Computed properties of SrSe2Te (P-421m)

This crystal was built from BaSe2S (P-421m) by replacing S by Te, then replacing Ba by Sr.

Structure relaxed by HSE06 in the program VASP. Also run on that structure: TASK (GPAW). Relaxed separately: r2SCAN (VASP) and the machine-learned potential MACE-MPA-0.

Computing times, on virtual CPUs of a shared Intel Xeon server
Method | k-points | One run
HSE06 (VASP) | 2×2×4 | not given
r2SCAN (VASP) | 4×4×7 | not given
GLLB-SC (GPAW) | 4×4×7 | 81 s on 2 CPUs
TASK (GPAW) | 4×4×7 | 4.1 min on 2 CPUs
HSEsol (VASP) | 2×2×4 | not given
MACE-MPA-0 | n/a | under 1 s on 1 CPU
One run is the wall time to compute the 8-atom cell from scratch, at fixed geometry with those k-points, plus any analysis of its bands, orbitals and charges, which differs between methods. Semilocal runs correct the energies, forces and stresses of HSE06 (VASP) for a coarse k-mesh, and a single run's time leaves them out.

Spin-orbit coupling is left out of the properties listed below, though the crystal holds Te. TASK is a meta-GGA for band gaps, whose exchange depends strongly on the kinetic energy density, with LDA correlation. The HSE06 k-mesh is coarse, which can put its gap about 0.05 eV off.

Property | Method and value
Band gap (eV) | HSE06 gives 1.79, r2SCAN gives 1.29, TASK gives 1.55
Formation energy (eV/atom) | HSE06 gives −1.071, r2SCAN gives −1.128, MACE-MPA-0 gives −0.953
Volume per atom (Å³) | HSE06 gives 27.70, r2SCAN gives 27.96, MACE-MPA-0 gives 28.74
Bulk modulus (GPa) | MACE-MPA-0 gives 30
Harmonic-mean electron mass (m_e) | r2SCAN gives 0.923

In HSE06 the gap is indirect; the conduction edge is mainly Te p and Se p.

At 0 K, MACE-MPA-0 finds no imaginary vibration in a supercell of 16 atoms.

The crystal is tetragonal (P-421m). Its primitive cell in extended XYZ format, in Å:
8
Lattice="7.3952 0 0 0 7.3952 0 0 0 4.0523" pbc="T T T"
Te 3.698 0 0.518
Te 0 3.698 3.534
Se 2.222 1.476 2.024
Se 1.476 5.173 2.028
Se 5.173 5.919 2.024
Se 5.919 2.222 2.028
Sr 0 0 0
Sr 3.698 3.698 0